Ag6HgGa (P4/mmm)

This crystal was modelled from Ag6ZnGa (P4/mmm) by replacing Zn by Hg.

r2SCAN: meta-GGA DFT, gave the structure
HSE06: hybrid DFT, relaxed for itself
PBEsol: plane-wave DFT, relaxed for itself
PET-MAD-S 1.6: machine-learned potential, relaxed for itself

Computing times, on virtual CPUs of a shared AMD EPYC server
Method | k-points | One run
r2SCAN | 10×10×5 | 74 s on 1 CPU
PBEsol | 10×10×5 | 55 s on 1 CPU
r2SCAN+SOC | 10×10×5 | 86 s on 2 CPUs
HISS | 8×8×4 | 45 s on 8 CPUs
HSE06 | 8×8×4 | 42 s on 8 CPUs
PET-MAD-S 1.6 | n/a | under 1 s on 1 CPU
One run is the wall time to compute the 8-atom cell from scratch, at fixed geometry with those k-points, plus any analysis of its bands, orbitals and charges, which differs between methods.

r2SCAN: This metal's shear constants change too much with the k-mesh or smearing to give. HSE06 tends to make a metal's bands too wide and its moments too large, so a GGA is often nearer to measurement. The density of states is a broadened average over interpolated bands, and can be 20% or more from the value at the Fermi level itself.

The crystal is tetragonal (P4/mmm). Its primitive cell in fractional coordinates:
a, b, c = 4.118, 4.118, 8.314 Å; α, β, γ = 90°, 90°, 90°
Hg 0.5 0.5 0
Ga 0.5 0.5 0.5
Ag 0 0 0
Ag 0 0 0.5
Ag 0 0.5 0.2594
Ag 0 0.5 0.7406
Ag 0.5 0 0.2594
Ag 0.5 0 0.7406

Property | Method and value
Formation energy (eV/atom) | r2SCAN gives 0.018, HSE06 gives −0.011, PBEsol gives −0.021, PET-MAD-S 1.6 gives 0.020
Volume per atom (Å³) | r2SCAN gives 17.63, HSE06 gives 17.96, PBEsol gives 16.99, PET-MAD-S 1.6 gives 17.65
Bulk modulus (GPa) | r2SCAN gives 95, HSE06 gives 84, PBEsol gives 110, PET-MAD-S 1.6 gives 81
Density of states at E_F (states/eV per atom) | r2SCAN gives 0.30, HSE06 gives 0.29, PBEsol gives 0.32
Highest phonon at Γ (cm⁻¹) | HSE06 gives 149, PBEsol gives 165, PET-MAD-S 1.6 gives 153

It has no band gap in r2SCAN. It has none in HISS or HSE06 either.

At 0 K, PBEsol finds no imaginary vibration at the zone centre.